Computed properties of AlB2N2P (Cm)

The starting structure is that of BN (Fmm2), with 1/3 of the B replaced by Al and 1/3 of the N replaced by P in one ordered arrangement.

Method
We optimised the atoms and lattice with plane-wave rVV10 in Quantum ESPRESSO, keeping the symmetry. We then ran G0W0@PBE (VASP) and mBJ (VASP) on the result.

Computing times, on virtual CPUs of a shared Intel Xeon (Granite Rapids) server
Method | k-points | One run
rVV10 (Quantum ESPRESSO) | 6×6×6 | 2.6 min on 1 CPU
mBJ (VASP) | 6×6×6 | not given
HSEsol (VASP) | 4×4×3 | not given
G0W0@PBE (VASP) | 3×3×3 | not given
One run is the wall time to compute the 6-atom cell from scratch, at fixed geometry with those k-points, plus any analysis of its bands, orbitals and charges, which differs between methods.

A machine-learned potential finds that this structure, once disturbed, distorts and gains at least 33 meV per atom. The G0W0@PBE k-mesh misses a band edge, which was reached by a step of 0.10 eV along the rVV10 bands. The formation energy's elemental references include orthorhombic P. The geometry comes from the rVV10 functional, which tends to make lattice constants too large, by up to about 3%.

Structure
Monoclinic, Cm (No. 8), with a = 5.229 Å, b = 7.214 Å, c = 4.961 Å, β = 118.3°
B 2a (0.381, 0, 0.716), 2a (0.618, 0, 0.336)
N 2a (0.613, 0, 0.631), 2a (0.387, 0, 0.016)
Al 2a (0.000, 0, 0.929)
P 2a (0.000, 0, 0.372)

Al has 2 N at 1.85 to 1.86 and 1 P at 2.20 Å; B has 2 N at 1.46 to 1.48 and 1 P at 1.92 Å.

Properties
Property | rVV10 | G0W0@PBE | mBJ
Band gap (eV) | 1.46 | 2.36 | 2.39
Formation energy (eV/atom) | −0.605 | n/a | n/a
Volume per atom (Å³) | 13.73 | n/a | n/a
Harmonic-mean electron mass (m_e) | 0.479 | n/a | 0.611
Harmonic-mean hole mass (m_e) | 1.29 | n/a | 1.35

In rVV10 the gap is indirect; the valence edge is mainly P p and N p; the conduction edge is mainly B p.

Stability
At 0 K, rVV10 in our DFT code finds it unstable, with imaginary vibration at the zone centre (down to 65i cm⁻¹).